Relaxed structures: Na3VF6

The amount of Hg in Na3VF6 was varied, by putting it in place of one Na atom (7-fold site) in cells of 40 and 20 atoms. In each cell the atoms and the lattice relaxed.

Na3VF6 (P21/c), spin-polarized, relaxed in HSE06:
{"group": "P2_1/c", "cell": {"a": 5.511, "b": 5.753, "c": 9.67, "beta": 124.22}, "sites": [["F", "4e", 0.1611, 0.6795, 0.947], ["F", "4e", 0.2565, 0.223, 0.925], ["F", "4e", 0.3958, 0.5594, 0.7745], ["Na", "2a", 0, 0, 0], ["Na", "4e", 0.2239, 0.5582, 0.2431], ["V", "2d", 0.5, 0, 0.5]]}

Na3VF6 (P21/c), spin-polarized, relaxed in HSEsol:
{"group": "P2_1/c", "cell": {"a": 5.445, "b": 5.698, "c": 9.541, "beta": 124.23}, "sites": [["F", "4e", 0.1596, 0.6796, 0.9466], ["F", "4e", 0.2567, 0.2221, 0.9251], ["F", "4e", 0.3953, 0.5585, 0.7734], ["Na", "2a", 0, 0, 0], ["Na", "4e", 0.2233, 0.5602, 0.2433], ["V", "2d", 0.5, 0, 0.5]]}

Hg substituting for Na (7-fold site) in Na3VF6 (P21/c), 8.33% Hg, spin-polarized, relaxed in r2SCAN:
40
Lattice="5.559 -5.7142 -0.0867 -5.608 -5.7612 0.013 5.5631 -0.0278 -8.0711" pbc="T T T"
Na 5.57 -5.919 -8.043
Na -0.024 -5.762 -8.033
F 4.609 -3.886 -8.043
F 4.043 -9.833 -7.82
F 3.513 -7.029 -7.742
F 9.332 -6.993 -7.707
F 2.028 -8.868 -6.313
F 2.883 -3.367 -6.317
Hg 5.689 -8.41 -6.063
Na 2.727 -5.617 -6.143
Na 8.446 -5.428 -6.132
Na 5.317 -2.672 -6.122
F 0.527 -6.072 -5.833
F 6.129 -5.525 -5.765
F 3.994 -1.218 -4.568
F 3.841 -6.461 -4.365
F -1.298 -4.461 -4.376
F 4.704 -3.916 -4.275
Na 2.778 -8.539 -4.169
Na 2.659 -2.904 -4.078
V -0.115 -5.866 -4.025
V 5.549 -5.569 -3.96
F 1.358 -4.663 -3.556
F 0.968 -7.342 -3.539
F 1.528 -10.334 -3.433
F 6.463 -7.135 -3.425
F -0.666 -5.75 -2.189
F 4.916 -5.364 -2.169
Na -0.02 -8.839 -2.109
Na 2.687 -6.028 -2.137
F 3.483 -8.28 -1.997
Na -2.916 -6.097 -1.982
Na 0.083 -3.329 -2.015
F 3.312 -2.612 -1.925
F 1.368 -7.604 -0.66
F 1.708 -4.455 -0.629
F 1.148 -1.848 -0.522
F -3.64 -4.552 -0.422
V -2.633 -2.922 -0.108
V 2.675 -2.881 -0.1

Hg substituting for Na (7-fold site) in Na3VF6 (P21/c), 8.33% Hg, spin-polarized, relaxed in PBEsol:
40
Lattice="5.5954 -5.7435 -0.084 -5.6399 -5.7861 0.02 5.6 -0.0233 -8.1023" pbc="T T T"
Na 5.601 -5.943 -8.063
Na -0.006 -5.77 -8.061
F 4.612 -3.896 -8.039
F 4.07 -9.872 -7.873
F 3.536 -7.052 -7.752
F 9.417 -7.046 -7.726
F 2.056 -8.899 -6.354
F 2.824 -3.356 -6.354
Na 8.514 -5.468 -6.17
Hg 5.673 -8.451 -6.063
Na 2.767 -5.634 -6.135
Na 5.375 -2.67 -6.146
F 0.552 -6.09 -5.84
F 6.205 -5.584 -5.772
F 4.065 -1.24 -4.57
F 3.886 -6.505 -4.361
F -1.315 -4.512 -4.39
F 4.714 -3.968 -4.343
Na 2.808 -8.584 -4.178
Na 2.668 -2.909 -4.093
V -0.104 -5.891 -4.034
V 5.592 -5.602 -3.981
F 1.356 -4.692 -3.58
F 1.525 -10.376 -3.455
F 0.987 -7.361 -3.542
F 6.518 -7.164 -3.445
F -0.664 -5.772 -2.198
F 4.959 -5.38 -2.196
Na -0.019 -8.871 -2.115
Na 2.718 -6.036 -2.136
F 3.5 -8.316 -1.972
Na -2.93 -6.106 -1.982
Na 0.082 -3.338 -1.998
F 3.32 -2.631 -1.917
F 1.384 -7.651 -0.614
F 1.714 -4.472 -0.629
F 1.173 -1.848 -0.525
F -3.662 -4.538 -0.443
V -2.654 -2.929 -0.097
V 2.694 -2.891 -0.1

Hg substituting for Na (7-fold site) in Na3VF6 (P21/c), 8.33% Hg, spin-polarized, relaxed in r2SCAN+D3(BJ):
40
Lattice="5.5231 -5.6811 -0.0819 -5.5707 -5.7266 0.0101 5.5216 -0.0272 -8.0156" pbc="T T T"
Na 5.529 -5.886 -7.983
Na -0.027 -5.73 -7.977
F 4.585 -3.86 -7.989
F 4.028 -9.77 -7.763
F 3.488 -6.974 -7.692
F 9.259 -6.941 -7.649
F 2.008 -8.811 -6.262
F 2.87 -3.349 -6.263
Na 2.704 -5.582 -6.097
Na 8.378 -5.388 -6.088
Na 5.276 -2.657 -6.076
Hg 5.656 -8.356 -6.022
F 0.519 -6.046 -5.802
F 6.081 -5.482 -5.737
F 3.943 -1.202 -4.535
F 3.802 -6.427 -4.333
F -1.287 -4.422 -4.346
F 4.671 -3.886 -4.234
Na 2.761 -8.483 -4.14
V -0.119 -5.834 -3.997
Na 2.633 -2.887 -4.05
V 5.511 -5.538 -3.932
F 0.954 -7.312 -3.515
F 1.361 -4.642 -3.534
F 1.531 -10.274 -3.412
F 6.422 -7.102 -3.397
F -0.663 -5.712 -2.165
Na -0.016 -8.799 -2.08
Na 2.666 -5.998 -2.118
F 4.88 -5.336 -2.143
F 3.466 -8.226 -1.991
Na -2.898 -6.066 -1.975
Na 0.084 -3.317 -2.011
F 3.295 -2.599 -1.917
F 1.353 -7.552 -0.664
F 1.702 -4.442 -0.622
F 1.131 -1.837 -0.523
F -3.623 -4.527 -0.422
V -2.615 -2.904 -0.11
V 2.659 -2.863 -0.098

Hg substituting for Na (7-fold site) in Na3VF6 (P21/c), 16.7% Hg, spin-polarized, relaxed in r2SCAN:
20
Lattice="5.6348 -0.0376 -0.1087 -0.0381 5.7502 0.1524 -0.0627 0.2149 8.2841" pbc="T T T"
Na -0.02 5.627 0.167
F 3.631 4.493 0.275
F 2.827 2.367 1.682
Na 2.784 0.09 1.812
Hg 0.087 3.202 2.175
F 0.538 0.32 2.594
F 3.886 5.002 3.804
Na 2.656 3.023 4.078
V 5.519 0.188 4.226
F 4.487 1.726 4.231
F 0.916 4.46 4.839
F 1.352 1.317 4.947
Na 5.521 2.805 6.114
F 4.923 5.761 6.177
F 3.213 3.313 6.29
Na 2.632 5.607 6.348
F 1.856 1.297 7.848
F 1.24 3.929 7.771
F 4.416 1.993 8.052
V 2.813 2.97 8.133

Hg substituting for Na (7-fold site) in Na3VF6 (P21/c), 16.7% Hg, spin-polarized, relaxed in PBEsol:
20
Lattice="5.6705 -0.0335 -0.0999 -0.0343 5.7638 0.1325 -0.0496 0.1859 8.3183" pbc="T T T"
Na -0.014 5.652 0.152
F 3.655 4.5 0.278
F 2.814 2.396 1.676
Na 2.819 0.1 1.855
Hg 0.068 3.18 2.177
F 0.537 0.284 2.598
F 3.931 4.999 3.815
Na 2.688 3.009 4.089
V 5.568 0.164 4.246
F 4.536 1.704 4.244
F 0.926 4.442 4.832
F 1.372 1.284 4.942
Na 5.572 2.797 6.138
F 4.984 5.76 6.183
F 3.237 3.305 6.324
Na 2.681 5.618 6.338
F 1.269 3.909 7.823
F 1.892 1.299 7.862
F 4.439 1.985 8.088
V 2.844 2.962 8.165

Hg substituting for Na (7-fold site) in Na3VF6 (P21/c), 16.7% Hg, spin-polarized, relaxed in r2SCAN+D3(BJ):
20
Lattice="5.5965 -0.0369 -0.1076 -0.0373 5.7299 0.1511 -0.0625 0.2148 8.1912" pbc="T T T"
Na -0.012 5.606 0.2
F 3.605 4.488 0.285
F 2.807 2.363 1.687
Na 2.761 0.099 1.8
Hg 0.087 3.184 2.154
F 0.514 0.313 2.525
F 3.839 4.981 3.773
Na 2.637 3.015 4.017
V 5.479 0.182 4.172
F 4.451 1.719 4.168
F 0.908 4.436 4.784
F 1.359 1.31 4.865
Na 5.497 2.758 6.052
F 4.898 5.766 6.126
F 3.211 3.305 6.211
Na 2.619 5.586 6.268
F 1.229 3.929 7.672
F 1.833 1.302 7.753
F 4.388 1.981 7.98
V 2.794 2.968 8.046

Hg substituting for Na (7-fold site) in Na3VF6 (P21/c), 16.7% Hg, spin-polarized, relaxed in HSEsol:
20
Lattice="5.6589 -0.0348 -0.1292 -0.0358 5.7354 0.1666 -0.0912 0.2322 8.3726" pbc="T T T"
F 3.677 4.499 0.224
Na 2.891 0.17 1.637
F 2.831 2.41 1.727
Hg 0.083 3.207 2.124
F 0.599 0.351 2.768
F 3.992 5.081 3.776
Na 2.676 3.011 4.131
V 5.542 0.203 4.264
F 4.582 1.747 4.27
F 0.807 4.426 4.871
F 1.313 1.221 5.079
F 4.884 5.735 6.147
Na 5.472 2.837 6.287
F 3.197 3.319 6.342
Na 2.611 5.587 6.618
F 1.196 3.991 7.821
F 1.769 1.311 7.978
F 4.344 1.89 8.116
V 2.784 2.984 8.22
Na -0.111 5.81 8.444
